Computed properties of LaNi2PC (Cmcm)

This crystal was built from LaNi2AsN (Cmcm) by replacing As by P, then replacing N by C.

How was it computed?
The DFT code relaxed the cell in r2SCAN, with the DFT code's soft PAW datasets, plane waves to 500 eV, Gaussian smearing of 0.1 eV. A copy was also relaxed with the hybrid HSE06 and PBEsol.

Computing times, on virtual CPUs of a shared AMD EPYC server
Method | k-points | One run
r2SCAN | 10×10×5 | 89 s on 1 CPU
PBEsol | 10×10×5 | 64 s on 1 CPU
r2SCAN (second run) | 10×10×5 | 50 s on 1 CPU
HISS+SOC | 10×10×5 | 9 min on 16 CPUs
HSE06 | 10×10×5 | 59 s on 12 CPUs
PBEsol+DMFT (w2dynamics) | 10×10×6 | not given
One run is the wall time to compute the 10-atom cell from scratch, at fixed geometry with those k-points, plus any analysis of its bands, orbitals and charges, which differs between methods. DMFT's k-points and times are for primitive cells, which can have fewer atoms, and one run covers its bands and all the iterations of its loop.

The properties listed below are for a state with no moment on Ni. The formation energy's elemental references include diamond-cubic C and orthorhombic P. HSE06 tends to make a metal's bands too wide and its moments too large, so a GGA is often nearer to measurement. The density of states is a broadened average over interpolated bands, and can be 20% or more from the value at the Fermi level itself.

Where are the atoms?
data_LaNi2PC
_symmetry_space_group_name_H-M 'Cmcm'
_symmetry_Int_Tables_number 63
_cell_length_a 3.828
_cell_length_b 10.819
_cell_length_c 6.824
_cell_angle_alpha 90
_cell_angle_beta 90
_cell_angle_gamma 90
loop_
_atom_site_label
_atom_site_fract_x
_atom_site_fract_y
_atom_site_fract_z
C1 0 0 0
Ni1 0 0.17 0.5518
P1 0 0.2708 0.25
La1 0 0.5397 0.25

What does the calculation predict?
Formation energy (eV/atom): r2SCAN gives −0.500, HSE06 gives −0.380, PBEsol gives −0.496
Volume per atom (Å³): r2SCAN gives 14.13, HSE06 gives 14.02, PBEsol gives 13.70
Bulk modulus (GPa): PBEsol gives 148
Density of states at E_F (states/eV per atom): r2SCAN gives 0.78, HSE06 gives 0.55, PBEsol gives 0.79
Shear modulus (GPa): PBEsol gives 78
Debye temperature from elasticity (K): PBEsol gives 453

It has no band gap in r2SCAN. It has none in HISS+SOC or HSE06 either. Dynamical mean-field theory (PBEsol+DMFT in w2dynamics; U = 8.9 eV and J = 0.93 eV on Ni d; a static U of 2 eV on P p; no 4f states) describes the paramagnet at 600 K. Such results depend on U and J, and some true Mott insulators stay metals. The paramagnet is a Fermi liquid. It has a mass enhancement of 1.2 and no large unscreened d moment.

What is known of its stability?
At 0 K, r2SCAN finds no imaginary vibration at the zone centre.